Relaxed structures: Ni2B

In Ni2B, every Ni atom was replaced by Co or Pd. Each began in the structure of Ni2B, and the atoms and the lattice relaxed within its symmetry.

Pd2B (I4/mcm), held on the lattice of Ni2B, relaxed in PBEsol (VASP):
{"group": "I4/mcm", "cell": {"a": 4.92, "c": 4.208}, "sites": [["B", "4a", 0, 0, 0.25], ["Pd", "8h", 0.1684, 0.3316, 0.5]]}
